Relaxed structures from a DFT study of interstitial Ni in GeAsSe (Pnna)

They can include metastable forms and reference structures, such as a clean host or a free molecule. Learned potentials proposed many of the starting structures, and made any amorphous part.

A periodic cell (As16Ge16NiSe16, charge +2), relaxed in r2SCAN+rVV10:
49
Lattice="10.1717 0 0 0 10.1885 0 0 0 11.9088" pbc="T T T"
Ni 1.357 6.136 0.269
Se 2.217 1.349 1.23
Se 7.188 1.518 1.189
Se 0.439 8.185 1.171
Se 5.437 8.446 1.231
As 4.642 4.027 1.544
As 9.896 4.18 1.529
As 8.027 5.762 1.489
As 2.922 5.74 1.892
Ge 1.374 9.887 2.687
Ge 6.336 10.085 2.687
Ge 8.734 2.363 2.801
Ge 9.079 7.41 2.94
Ge 3.537 2.335 2.951
Ge 4.14 7.551 3
Ge 6.378 4.872 3.108
Ge 1.175 4.891 3.394
As 9.824 0.656 4.204
As 8.006 9.166 4.255
As 4.724 0.748 4.386
As 2.979 9.164 4.412
Se 7.377 3.304 4.554
Se 5.511 6.495 4.605
Se 2.158 3.225 4.702
Se 0.257 6.584 4.73
Se 2.901 6.808 7.196
Se 4.633 3.601 7.348
Se 9.903 3.588 7.348
Se 7.921 6.751 7.267
As 5.51 9.412 7.538
As 0.418 9.59 7.471
As 7.23 1.016 7.568
As 2.207 1.105 7.626
Ge 8.737 5.11 8.71
Ge 3.853 5.32 8.761
Ge 1.507 7.879 8.801
Ge 6.068 2.647 9.006
Ge 6.616 7.77 8.982
Ge 1.047 2.685 9.138
Ge 3.85 0.079 9.167
Ge 8.913 0.17 9.16
As 0.307 6.199 10.099
As 7.166 4.328 10.422
As 2.084 4.6 10.39
As 5.482 6.116 10.402
Se 2.89 8.63 10.584
Se 8.09 8.681 10.614
Se 4.688 1.677 10.679
Se 9.742 1.748 10.735

A periodic cell (As16Ge16NiSe16, charge +2, atomic moments summing to 1.7 μB), relaxed in r2SCAN+rVV10:
49
Lattice="10.1717 0 0 0 10.1885 0 0 0 11.9088" pbc="T T T"
Ni 4.736 1.141 0.984
Se 5.237 8.841 1.194
Se 7.252 1.406 1.262
Se 0.512 8.539 1.292
Se 2.335 1.585 1.383
As 8.114 5.929 1.446
As 9.795 4.147 1.536
As 2.936 5.883 1.502
As 4.707 4.166 1.63
Ge 1.295 10.154 2.834
Ge 9.211 7.585 2.909
Ge 3.92 7.66 2.917
Ge 6.411 10.059 2.89
Ge 8.604 2.546 2.965
Ge 6.437 5.141 3.087
Ge 3.646 2.592 3.187
Ge 1.269 5.048 3.171
As 9.756 0.888 4.372
As 8.114 9.204 4.409
As 4.727 0.807 4.502
Se 5.533 6.834 4.468
As 2.909 9.28 4.469
Se 7.245 3.538 4.624
Se 2.142 3.508 4.743
Se 0.342 6.623 4.651
Se 2.929 6.672 7.234
Se 4.746 3.46 7.341
Se 9.736 3.461 7.292
Se 7.893 6.648 7.259
As 2.119 0.905 7.506
As 0.366 9.334 7.467
As 5.512 9.344 7.529
As 7.271 0.901 7.571
Ge 8.857 5.099 8.747
Ge 3.803 5.105 8.763
Ge 1.487 7.652 8.852
Ge 1.014 2.563 8.959
Ge 6.207 2.581 8.997
Ge 6.563 7.65 8.959
Ge 3.777 10.17 9.072
Ge 8.933 10.179 9.156
As 2.074 4.295 10.34
As 0.355 6.035 10.297
As 7.194 4.301 10.422
As 5.426 6.007 10.386
Se 4.497 1.741 10.552
Se 2.881 8.592 10.559
Se 8.004 8.579 10.616
Se 9.837 1.578 10.656

A periodic cell (As16Ge16NiSe16, charge +4), relaxed in r2SCAN+rVV10:
49
Lattice="10.1717 0 0 0 10.1885 0 0 0 11.9088" pbc="T T T"
As 9.476 4.774 0.709
Se 1.918 1.631 1.34
As 7.65 6.408 1.328
Se 0.394 8.572 1.308
Se 7.363 1.725 1.381
As 3.168 6.073 1.39
Se 5.597 8.706 1.365
As 4.755 4.169 1.511
Ni 0.615 3.497 2.049
Ge 6.386 0.181 2.888
Ge 3.561 2.561 2.902
Ge 8.986 7.77 2.891
Ge 1.254 10.086 2.899
Ge 1.358 5.529 2.952
Ge 4.174 7.69 2.997
Ge 8.878 2.484 3.055
Ge 6.397 5.129 3.084
Se 1.808 3.545 4.236
As 4.631 1.002 4.446
As 3.003 9.309 4.435
As 7.961 9.333 4.478
As 9.787 0.769 4.557
Se 7.697 3.823 4.58
Se 0.163 6.68 4.559
Se 5.455 6.604 4.671
Se 9.986 3.394 7.341
Se 8.074 6.561 7.296
Se 4.721 3.423 7.37
As 7.212 0.783 7.543
Se 2.619 6.431 7.502
As 5.483 9.184 7.537
As 2.195 0.732 7.63
As 0.426 9.185 7.61
Ge 8.913 4.925 8.736
Ge 3.81 4.955 8.916
Ge 6.642 7.545 8.944
Ge 6.099 2.391 9.019
Ge 1.1 2.362 9.08
Ge 8.888 10.11 9.134
Ge 1.484 7.64 9.2
Ge 3.874 10.037 9.217
As 7.25 4.138 10.346
As 5.524 5.923 10.401
As 0.431 5.63 10.455
As 2.246 3.956 10.562
Se 8.042 8.494 10.61
Se 4.709 1.489 10.72
Se 9.715 1.521 10.653
Se 3.043 8.453 10.774

A periodic cell (As16Ge16NiSe16), relaxed in r2SCAN+rVV10:
49
Lattice="10.1717 0 0 0 10.1885 0 0 0 11.9088" pbc="T T T"
Se 2.178 1.53 1.258
Se 7.303 1.566 1.348
Se 0.339 8.612 1.309
Se 5.469 8.593 1.292
As 9.774 4.215 1.377
As 3.016 5.934 1.489
As 8.006 5.948 1.53
As 4.722 4.171 1.566
Ge 1.246 10.166 2.848
Ge 6.356 10.167 2.817
Ni 0.906 2.735 2.932
Ge 4.055 7.62 2.943
Ge 3.573 2.538 3.001
Ge 8.727 2.526 2.997
Ge 1.291 5.094 3.03
Ge 9.104 7.61 2.956
Ge 6.378 5.072 3.162
As 4.658 0.846 4.415
As 7.986 9.235 4.41
As 2.934 9.255 4.405
As 9.754 0.82 4.505
Se 0.357 6.607 4.589
Se 5.426 6.65 4.643
Se 7.338 3.52 4.66
Se 2.219 3.571 4.728
Se 2.876 6.679 7.248
Se 7.973 6.675 7.236
Se 4.71 3.504 7.266
Se 9.816 3.51 7.263
As 2.159 0.923 7.523
As 7.242 0.923 7.503
As 0.416 9.343 7.517
As 5.496 9.345 7.509
Ge 3.794 5.104 8.746
Ge 8.889 5.105 8.74
Ge 6.125 2.567 8.948
Ge 6.578 7.645 8.912
Ge 1.495 7.656 8.933
Ge 1.03 2.567 8.964
Ge 3.812 0.011 9.123
Ge 8.888 0.009 9.112
As 0.363 6.003 10.35
As 5.452 5.997 10.339
As 2.11 4.274 10.372
As 7.199 4.271 10.357
Se 4.722 1.6 10.619
Se 9.768 1.608 10.613
Se 2.907 8.604 10.61
Se 7.981 8.596 10.59

A periodic cell (As16Ge16NiSe16, charge +1, atomic moments summing to 0.9 μB), relaxed in r2SCAN+rVV10:
49
Lattice="10.1717 0 0 0 10.1885 0 0 0 11.9088" pbc="T T T"
Ni 1.294 6.178 0.31
Se 7.232 1.518 1.211
Se 0.396 8.314 1.229
Se 2.212 1.405 1.278
Se 5.445 8.459 1.27
As 9.915 4.21 1.541
As 8.046 5.798 1.521
As 4.676 4.058 1.585
As 2.974 5.781 1.848
Ge 1.346 9.958 2.74
Ge 6.351 10.106 2.713
Ge 8.744 2.403 2.835
Ge 3.555 2.38 2.987
Ge 9.091 7.468 2.961
Ge 4.143 7.553 3.035
Ge 6.396 4.919 3.144
Ge 1.234 4.944 3.369
As 9.805 0.709 4.274
As 8.008 9.2 4.304
As 4.725 0.764 4.398
As 2.975 9.185 4.426
Se 7.371 3.334 4.58
Se 5.541 6.536 4.65
Se 2.159 3.266 4.716
Se 0.279 6.608 4.727
Se 7.896 6.731 7.238
Se 2.922 6.767 7.189
Se 9.841 3.544 7.293
Se 4.683 3.563 7.312
As 0.405 9.521 7.448
As 5.492 9.393 7.522
As 2.197 1.044 7.557
As 7.222 0.982 7.554
Ge 8.754 5.103 8.681
Ge 3.807 5.225 8.749
Ge 1.495 7.808 8.781
Ge 6.081 2.618 8.998
Ge 1.056 2.657 9.037
Ge 6.587 7.738 8.959
Ge 3.822 0.068 9.145
Ge 8.914 0.121 9.132
As 0.306 6.146 10.102
As 7.172 4.318 10.397
As 2.076 4.484 10.38
As 5.452 6.074 10.366
Se 2.859 8.616 10.56
Se 8.055 8.656 10.589
Se 4.689 1.648 10.667
Se 9.783 1.71 10.667

A periodic cell (As16Ge16NiSe16, charge +3, atomic moments summing to 0.9 μB), relaxed in r2SCAN+rVV10:
49
Lattice="10.1717 0 0 0 10.1885 0 0 0 11.9088" pbc="T T T"
Ni 1.336 6.097 0.268
Se 7.159 1.526 1.145
Se 2.21 1.325 1.224
Se 0.412 8.185 1.2
Se 5.453 8.432 1.23
As 4.635 3.998 1.533
As 8.002 5.808 1.473
As 9.889 4.253 1.559
As 2.933 5.722 1.917
Ge 8.751 2.315 2.741
Ge 1.396 9.867 2.697
Ge 6.33 10.098 2.672
Ge 3.524 2.316 2.945
Ge 9.056 7.41 2.971
Ge 4.159 7.541 3.006
Ge 6.374 4.86 3.078
Ge 1.179 4.902 3.434
As 9.843 0.658 4.197
As 8.002 9.195 4.253
As 4.73 0.753 4.387
As 3.004 9.155 4.421
Se 7.468 3.322 4.495
Se 5.525 6.462 4.605
Se 2.15 3.206 4.704
Se 0.238 6.586 4.757
Se 2.884 6.806 7.181
Se 9.906 3.585 7.337
Se 7.917 6.758 7.273
Se 4.625 3.608 7.354
As 0.419 9.609 7.476
As 7.227 1.027 7.57
As 5.511 9.419 7.557
As 2.222 1.093 7.666
Ge 8.715 5.093 8.691
Ge 3.873 5.347 8.746
Ge 1.513 7.892 8.794
Ge 6.063 2.651 9.015
Ge 6.625 7.779 8.994
Ge 1.026 2.675 9.135
Ge 3.865 0.067 9.205
Ge 8.91 0.189 9.164
As 0.292 6.193 10.063
As 2.078 4.596 10.344
As 7.161 4.335 10.425
As 5.48 6.13 10.41
Se 2.897 8.594 10.598
Se 8.105 8.697 10.62
Se 4.674 1.693 10.697
Se 9.734 1.76 10.746

A periodic cell (As16Ge16NiSe16, charge +3, atomic moments summing to 1.1 μB), relaxed in r2SCAN+rVV10:
49
Lattice="10.1717 0 0 0 10.1885 0 0 0 11.9088" pbc="T T T"
Ni 4.786 1.044 1
Se 7.292 1.324 1.231
Se 5.26 8.758 1.237
Se 2.364 1.495 1.329
Se 0.492 8.493 1.328
As 9.776 4.144 1.521
As 2.919 5.874 1.512
As 8.088 5.918 1.505
As 4.703 4.174 1.591
Ge 1.323 10.115 2.828
Ge 8.591 2.523 2.946
Ge 6.446 10.012 2.89
Ge 9.213 7.55 2.969
Ge 3.921 7.614 2.954
Ge 3.653 2.554 3.115
Ge 6.394 5.11 3.119
Ge 1.258 5.006 3.162
As 9.775 0.869 4.34
As 4.741 0.796 4.461
Se 5.482 6.766 4.535
As 8.127 9.19 4.452
As 2.938 9.267 4.471
Se 7.195 3.462 4.604
Se 2.143 3.435 4.696
Se 0.371 6.576 4.68
Se 2.943 6.715 7.22
Se 7.903 6.704 7.241
Se 9.727 3.515 7.263
Se 4.717 3.489 7.365
As 2.139 0.984 7.503
As 0.399 9.405 7.474
As 7.254 0.954 7.576
As 5.497 9.387 7.551
Ge 8.831 5.131 8.724
Ge 3.786 5.147 8.774
Ge 1.487 7.689 8.831
Ge 1.007 2.632 8.944
Ge 6.563 7.682 8.948
Ge 6.191 2.622 9.017
Ge 3.759 0.033 9.089
Ge 8.929 0.042 9.14
As 0.335 6.07 10.256
As 2.07 4.336 10.366
As 7.213 4.334 10.436
As 5.437 6.032 10.37
Se 9.83 1.627 10.637
Se 4.517 1.75 10.594
Se 2.857 8.62 10.556
Se 8.028 8.607 10.602

A periodic cell (As16Ge16NiSe16, charge +2, atomic moments summing to 1.7 μB), relaxed in r2SCAN+rVV10:
49
Lattice="10.1717 0 0 0 10.1885 0 0 0 11.9088" pbc="T T T"
Se 2.209 1.518 1.334
Se 5.538 8.535 1.309
Se 7.25 1.589 1.392
Se 0.497 8.464 1.376
As 9.857 4.143 1.49
As 3.061 5.871 1.536
As 8.103 5.888 1.491
As 4.774 4.103 1.587
Ge 1.33 10.127 2.841
Ge 6.397 10.116 2.843
Ge 8.808 2.471 2.935
Ge 9.119 7.592 2.931
Ge 3.632 2.45 3.001
Ge 4.116 7.584 2.959
Ge 1.367 4.97 3.079
Ge 6.422 5.089 3.119
As 9.824 0.827 4.439
As 3.005 9.231 4.416
As 8.082 9.245 4.429
As 4.73 0.807 4.453
Se 0.371 6.517 4.631
Se 2.232 3.454 4.657
Se 7.462 3.566 4.661
Se 5.516 6.635 4.651
Ni 8.899 5.175 5.74
Se 2.854 6.673 7.248
Se 4.76 3.539 7.295
Se 9.589 3.498 7.382
Se 7.932 6.647 7.413
As 2.137 0.891 7.48
As 7.205 0.932 7.55
As 0.387 9.322 7.484
As 5.485 9.344 7.523
Ge 3.804 5.131 8.748
Ge 1.487 7.665 8.925
Ge 1.123 2.572 8.954
Ge 6.1 2.582 9.017
Ge 8.845 5.106 8.995
Ge 3.795 0.038 9.121
Ge 8.909 0.037 9.091
Ge 6.487 7.752 9.079
As 2.164 4.259 10.382
As 0.439 6.009 10.419
As 5.387 6.029 10.414
As 7.113 4.273 10.513
Se 4.664 1.617 10.645
Se 9.788 1.683 10.555
Se 2.898 8.618 10.586
Se 8.058 8.626 10.618

A periodic cell (As16Ge16NiSe16, charge +2, atomic moments summing to 1.7 μB), relaxed in r2SCAN+rVV10:
49
Lattice="10.1717 0 0 0 10.1885 0 0 0 11.9088" pbc="T T T"
Ni 9.866 1.234 0.994
Se 0.186 8.878 1.202
Se 2.205 1.425 1.291
Se 5.636 8.545 1.285
Se 7.453 1.613 1.437
As 3.071 5.908 1.446
As 4.766 4.137 1.536
As 8.091 5.847 1.504
As 9.837 4.104 1.678
Ge 6.425 10.138 2.846
Ge 4.157 7.587 2.895
Ge 9.062 7.651 2.908
Ge 1.351 10.08 2.915
Ge 3.582 2.546 2.985
Ge 1.401 5.128 3.097
Ge 6.397 5.055 3.172
Ge 8.754 2.581 3.268
As 4.716 0.872 4.385
As 3.062 9.196 4.412
Se 0.496 6.829 4.469
As 8.028 9.243 4.482
As 9.838 0.786 4.554
Se 2.224 3.545 4.647
Se 5.464 6.639 4.643
Se 7.241 3.539 4.787
Se 8.042 6.694 7.25
Se 4.673 3.48 7.316
Se 9.873 3.494 7.348
Se 2.843 6.674 7.287
As 7.232 0.918 7.527
As 5.48 9.345 7.479
As 2.218 0.913 7.601
As 0.46 9.356 7.553
Ge 3.798 5.119 8.774
Ge 8.919 5.128 8.777
Ge 6.603 7.673 8.872
Ge 1.149 2.605 9.01
Ge 6.13 2.583 8.976
Ge 1.51 7.67 8.992
Ge 8.896 10.187 9.092
Ge 3.887 0.005 9.18
As 5.478 6.049 10.315
As 2.136 4.315 10.447
As 7.197 4.307 10.36
As 0.368 6.021 10.411
Se 9.604 1.776 10.557
Se 2.958 8.596 10.642
Se 8.003 8.608 10.577
Se 4.796 1.59 10.68

A periodic cell (As16Ge16NiSe16, charge +1, atomic moments summing to 0.9 μB), relaxed in r2SCAN+rVV10:
49
Lattice="10.1717 0 0 0 10.1885 0 0 0 11.9088" pbc="T T T"
Se 7.199 1.508 1.185
Se 5.36 8.543 1.291
Se 2.101 1.603 1.401
Se 0.355 8.616 1.357
As 9.793 4.21 1.544
As 4.666 4.21 1.593
As 2.903 5.912 1.584
As 8.027 5.916 1.568
Ge 6.297 10.15 2.734
Ge 8.63 2.467 2.808
Ge 1.278 10.161 2.893
Ge 3.564 2.546 3.028
Ge 3.991 7.602 2.995
Ge 9.106 7.606 2.98
Ge 1.24 5.057 3.214
Ge 6.323 5.12 3.179
As 9.593 0.843 4.393
As 4.686 0.857 4.403
As 7.901 9.228 4.374
As 2.94 9.276 4.471
Se 7.22 3.345 4.554
Se 2.184 3.505 4.716
Se 0.316 6.665 4.676
Se 5.433 6.691 4.683
Ni 8.545 2.142 6.151
Se 2.915 6.759 7.227
Se 4.771 3.562 7.256
Se 9.911 3.646 7.277
Se 8.02 6.778 7.284
As 2.151 0.957 7.489
As 0.396 9.386 7.536
As 5.558 9.437 7.476
As 7.314 0.99 7.756
Ge 3.825 5.169 8.712
Ge 8.876 5.189 8.802
Ge 1.522 7.694 8.92
Ge 6.595 7.736 8.936
Ge 1.105 2.592 8.991
Ge 6.093 2.682 9.027
Ge 3.825 0.073 9.081
Ge 8.987 0.011 9.256
As 5.444 6.079 10.331
As 2.174 4.321 10.358
As 7.194 4.357 10.422
As 0.408 6.043 10.359
Se 4.633 1.686 10.615
Se 2.928 8.671 10.575
Se 9.814 1.716 10.65
Se 7.981 8.622 10.675

A periodic cell (As16Ge16NiSe16, charge +1, atomic moments summing to 0.9 μB), relaxed in r2SCAN+rVV10:
49
Lattice="10.1717 0 0 0 10.1885 0 0 0 11.9088" pbc="T T T"
Se 2.15 1.61 1.347
Se 0.363 8.635 1.311
Se 5.48 8.601 1.281
Se 7.236 1.704 1.414
As 2.996 5.964 1.544
As 4.737 4.225 1.598
As 9.847 4.223 1.599
As 8.087 5.953 1.565
Ge 1.268 0.007 2.837
Ge 6.408 10.166 2.788
Ge 3.57 2.58 2.984
Ge 8.752 2.565 3.032
Ge 4.066 7.664 2.96
Ge 9.146 7.663 2.975
Ge 1.33 5.143 3.185
Ge 6.388 5.162 3.181
As 4.708 0.866 4.326
As 2.93 9.283 4.439
As 8.032 9.318 4.429
As 9.79 0.882 4.473
Se 2.224 3.545 4.684
Se 5.471 6.748 4.662
Se 0.411 6.752 4.65
Se 7.54 3.77 4.763
Ni 6.022 2.238 5.726
Se 7.937 6.683 7.238
Se 9.827 3.531 7.257
Se 2.839 6.68 7.277
Se 4.547 3.343 7.379
As 0.406 9.333 7.45
As 7.031 0.896 7.498
As 5.34 9.278 7.497
As 2.135 0.926 7.552
Ge 8.842 5.092 8.727
Ge 3.728 5.123 8.795
Ge 6.52 7.642 8.887
Ge 1.427 7.657 8.94
Ge 8.88 0.018 8.99
Ge 0.999 2.578 8.974
Ge 6.043 2.524 9.069
Ge 3.751 10.187 9.176
As 0.286 6.006 10.348
As 5.424 6.008 10.345
As 2.039 4.283 10.412
As 7.165 4.273 10.371
Se 9.653 1.63 10.542
Se 7.913 8.687 10.507
Se 2.82 8.594 10.629
Se 4.671 1.541 10.727

A periodic cell (As16Ge16NiSe16), relaxed in r2SCAN+rVV10:
49
Lattice="10.1717 0 0 0 10.1885 0 0 0 11.9088" pbc="T T T"
Se 5.607 8.533 1.246
Se 7.333 1.536 1.297
Se 2.09 1.591 1.338
Se 0.346 8.568 1.308
As 4.751 4.167 1.412
As 2.928 5.921 1.431
As 8.122 5.903 1.532
As 9.846 4.154 1.619
Ge 4.021 7.638 2.758
Ge 1.233 10.154 2.816
Ge 6.369 10.168 2.777
Ge 3.567 2.48 2.969
Ge 8.694 2.491 2.999
Ge 6.38 5.009 3.031
Ge 9.128 7.607 2.98
Ge 1.235 5.033 3.288
Ni 3.491 4.711 3.416
As 2.953 9.216 4.315
As 4.664 0.808 4.378
As 7.989 9.26 4.397
As 9.755 0.827 4.456
Se 5.195 6.448 4.513
Se 7.238 3.466 4.607
Se 0.321 6.69 4.696
Se 2.112 3.381 4.851
Se 7.91 6.649 7.209
Se 2.875 6.684 7.24
Se 4.71 3.47 7.279
Se 9.72 3.47 7.261
As 2.149 0.889 7.504
As 7.215 0.919 7.518
As 0.397 9.323 7.473
As 5.471 9.341 7.479
Ge 3.783 5.093 8.725
Ge 8.842 5.097 8.727
Ge 1.014 2.561 8.915
Ge 1.48 7.657 8.912
Ge 6.557 7.656 8.887
Ge 6.109 2.562 8.987
Ge 3.809 0.012 9.115
Ge 8.898 0.012 9.083
As 2.091 4.251 10.33
As 0.351 5.983 10.305
As 5.427 6.015 10.318
As 7.173 4.289 10.378
Se 8.012 8.575 10.542
Se 4.678 1.601 10.636
Se 9.791 1.601 10.591
Se 2.892 8.599 10.588

A periodic cell (As16Ge16NiSe16), relaxed in r2SCAN+rVV10:
49
Lattice="10.1717 0 0 0 10.1885 0 0 0 11.9088" pbc="T T T"
Se 7.22 1.507 1.223
Se 5.394 8.536 1.31
Se 2.124 1.58 1.371
Se 0.373 8.607 1.36
As 4.702 4.217 1.602
As 9.768 4.203 1.57
As 2.929 5.91 1.583
As 8.024 5.921 1.58
Ge 6.319 10.144 2.764
Ge 1.242 0.006 2.909
Ge 8.623 2.476 2.882
Ge 3.587 2.531 2.993
Ge 4 7.606 3.003
Ge 9.106 7.618 2.976
Ge 1.249 5.063 3.196
Ge 6.358 5.089 3.223
As 4.695 0.865 4.412
As 7.941 9.241 4.394
As 9.604 0.888 4.489
As 2.939 9.292 4.451
Se 7.189 3.303 4.63
Se 2.21 3.502 4.678
Se 0.332 6.673 4.663
Se 5.424 6.676 4.688
Ni 8.631 2.152 6.189
Se 9.974 3.688 7.202
Se 4.729 3.556 7.287
Se 2.884 6.742 7.268
Se 7.992 6.755 7.274
As 2.147 0.946 7.522
As 0.384 9.395 7.497
As 5.513 9.394 7.48
As 7.295 1.012 7.59
Ge 3.812 5.167 8.758
Ge 8.888 5.156 8.761
Ge 1.481 7.718 8.931
Ge 6.584 7.727 8.934
Ge 1.09 2.631 8.965
Ge 6.101 2.626 9.001
Ge 3.827 0.058 9.1
Ge 8.927 0.056 9.156
As 2.142 4.335 10.393
As 7.192 4.331 10.375
As 0.375 6.053 10.355
As 5.457 6.071 10.354
Se 4.649 1.667 10.635
Se 9.771 1.735 10.59
Se 2.903 8.666 10.59
Se 7.993 8.652 10.629

A periodic cell (As32Ge32NiSe32, charge +2, atomic moments summing to 1.7 μB), relaxed in r2SCAN+rVV10:
97
Lattice="10.1717 10.1885 0 10.1717 -10.1885 0 10.1717 0 -11.9088" pbc="T T T"
Ni 14.952 1.137 -10.964
Se 15.442 -1.338 -10.667
Se 20.76 -1.632 -10.611
Se 25.821 -1.618 -10.613
Se 17.461 1.398 -10.637
Se 22.539 1.592 -10.614
Se 27.598 1.599 -10.615
Se 20.762 8.602 -10.615
Se 12.544 1.563 -10.547
As 14.867 -5.972 -10.382
As 19.963 -5.983 -10.367
As 18.241 -4.229 -10.4
As 23.302 -4.249 -10.369
As 19.944 4.214 -10.382
As 18.222 5.991 -10.384
As 23.281 5.953 -10.402
As 14.879 4.182 -10.278
Ge 11.467 -0.027 -9.081
Ge 21.657 -0.013 -9.136
Ge 26.711 -0.007 -9.129
Ge 14.108 -2.515 -8.957
Ge 16.59 -0.084 -8.981
Ge 18.815 -7.623 -8.944
Ge 19.353 -2.583 -8.946
Ge 24.392 -2.542 -8.948
Ge 23.954 2.54 -8.944
Ge 18.823 2.572 -8.945
Ge 19.33 7.659 -8.943
Ge 16.547 -5.078 -8.809
Ge 21.618 -5.093 -8.752
Ge 21.624 5.082 -8.762
Ge 13.811 2.607 -8.741
Ge 16.578 5.143 -8.75
As 19.974 0.898 -7.566
As 8.055 -0.851 -7.523
As 18.302 -0.925 -7.453
As 23.308 -0.865 -7.504
As 9.784 0.914 -7.527
As 25.059 0.875 -7.515
Se 15.705 -3.354 -7.412
As 13.098 -0.877 -7.436
As 14.889 0.844 -7.402
Se 17.436 -6.627 -7.271
Se 10.55 -3.506 -7.276
Se 17.402 3.48 -7.289
Se 22.556 3.513 -7.275
Se 15.612 6.686 -7.26
Se 20.734 -3.51 -7.248
Se 12.282 3.509 -7.198
Se 7.96 -3.488 -4.652
Se 13.08 -3.508 -4.663
Se 19.935 3.51 -4.661
Se 14.874 -6.731 -4.585
Se 18.094 -3.527 -4.632
Se 9.75 3.489 -4.63
Se 14.883 3.511 -4.643
Se 13.068 6.702 -4.634
As 5.466 -0.868 -4.403
As 10.552 -0.867 -4.417
As 15.633 -0.86 -4.382
As 20.689 -0.866 -4.398
As 7.225 0.866 -4.386
As 12.294 0.885 -4.401
As 17.382 0.882 -4.388
As 22.435 0.879 -4.431
Ge 8.868 -5.082 -3.168
Ge 13.969 5.1 -3.153
Ge 13.964 -5.078 -3.145
Ge 8.872 5.101 -3.145
Ge 11.179 -7.62 -2.996
Ge 6.559 -2.542 -2.977
Ge 11.662 -2.537 -3.007
Ge 16.723 -2.533 -2.957
Ge 6.203 2.581 -2.968
Ge 11.196 2.558 -2.976
Ge 16.287 2.561 -2.966
Ge 11.629 7.646 -2.994
Ge 3.752 -0.026 -2.847
Ge 8.906 -0.004 -2.789
Ge 13.963 0.024 -2.79
Ge 19.046 0.019 -2.777
As 12.262 -5.934 -1.569
As 10.534 -4.181 -1.582
As 12.29 4.235 -1.552
As 10.546 5.984 -1.556
As 15.631 5.985 -1.551
As 15.612 -4.196 -1.527
As 17.38 4.243 -1.548
As 7.208 4.265 -1.501
Se 4.524 1.726 -1.384
Se 9.803 -8.575 -1.301
Se 2.842 -1.551 -1.308
Se 7.957 -1.572 -1.307
Se 13.058 -1.588 -1.327
Se 18.145 -1.582 -1.299
Se 9.803 1.594 -1.299
Se 14.866 1.619 -1.303

A periodic cell (As32Ge32NiSe32), relaxed in r2SCAN+rVV10:
97
Lattice="10.1717 10.1885 0 10.1717 -10.1885 0 10.1717 0 -11.9088" pbc="T T T"
Se 15.643 -1.627 -10.603
Se 20.7 -1.612 -10.595
Se 25.936 -1.624 -10.637
Se 17.47 1.549 -10.624
Se 12.311 1.602 -10.558
Se 22.526 1.574 -10.606
Se 27.65 1.591 -10.598
Se 20.719 8.587 -10.6
As 23.257 -4.212 -10.463
As 14.895 4.186 -10.484
As 14.881 -5.979 -10.357
As 13.131 -4.24 -10.376
As 19.991 4.198 -10.37
As 18.266 5.964 -10.397
As 19.994 -5.985 -10.306
As 18.232 -4.252 -10.343
Ge 24.367 -2.525 -9.105
Ge 11.443 -0.021 -9.093
Ge 16.531 -0.009 -9.123
Ge 21.615 -0.015 -9.118
Ge 26.733 -0.003 -9.125
Ge 18.866 2.527 -8.959
Ge 18.865 -7.655 -8.909
Ge 14.221 -2.57 -8.939
Ge 19.286 -2.549 -8.917
Ge 13.747 2.505 -8.902
Ge 23.943 2.535 -8.948
Ge 16.551 5.036 -8.888
Ge 19.318 7.627 -8.932
Ge 21.64 5.085 -8.759
Ge 16.544 -5.106 -8.748
Ge 21.554 -5.118 -8.621
Ni 13.633 4.735 -8.5
As 23.322 -0.912 -7.566
As 8.033 -0.89 -7.51
As 13.122 -0.906 -7.503
As 18.198 -0.86 -7.507
As 14.86 0.843 -7.507
As 9.78 0.855 -7.479
As 19.959 0.876 -7.509
As 25.043 0.856 -7.534
Se 15.381 6.459 -7.377
Se 17.441 -6.699 -7.256
Se 10.552 -3.518 -7.263
Se 15.63 -3.512 -7.263
Se 17.428 3.495 -7.328
Se 22.547 3.494 -7.272
Se 20.651 -3.467 -7.201
Se 12.289 3.432 -7.046
Se 7.942 -3.522 -4.665
Se 19.953 3.497 -4.671
Se 14.885 -6.688 -4.647
Se 13.065 -3.499 -4.647
Se 18.142 -3.516 -4.647
Se 9.757 3.476 -4.627
Se 14.889 3.482 -4.641
Se 13.06 6.671 -4.645
As 5.469 -0.877 -4.408
As 10.558 -0.877 -4.398
As 15.646 -0.869 -4.4
As 20.734 -0.878 -4.412
As 7.213 0.874 -4.402
As 12.304 0.871 -4.401
As 17.39 0.881 -4.411
As 22.482 0.868 -4.427
Ge 8.877 -5.098 -3.177
Ge 13.97 -5.094 -3.163
Ge 13.974 5.081 -3.16
Ge 8.874 5.091 -3.148
Ge 11.208 -7.637 -3.012
Ge 6.558 -2.552 -2.987
Ge 11.653 -2.551 -2.978
Ge 16.742 -2.546 -2.986
Ge 11.202 2.545 -2.974
Ge 6.119 2.552 -2.972
Ge 16.306 2.551 -2.969
Ge 11.655 7.64 -2.983
Ge 3.801 0.002 -2.806
Ge 8.886 0.001 -2.798
Ge 13.978 0.004 -2.793
Ge 19.066 0.005 -2.813
As 12.291 -5.968 -1.57
As 10.542 -4.226 -1.571
As 15.628 -4.202 -1.562
As 12.294 4.229 -1.556
As 10.549 5.974 -1.56
As 15.635 5.968 -1.558
As 7.198 4.239 -1.54
As 17.393 4.234 -1.547
Se 9.808 -8.587 -1.33
Se 2.888 -1.585 -1.319
Se 7.975 -1.6 -1.325
Se 13.063 -1.591 -1.313
Se 18.168 -1.591 -1.329
Se 4.698 1.596 -1.312
Se 9.798 1.587 -1.303
Se 14.886 1.6 -1.305
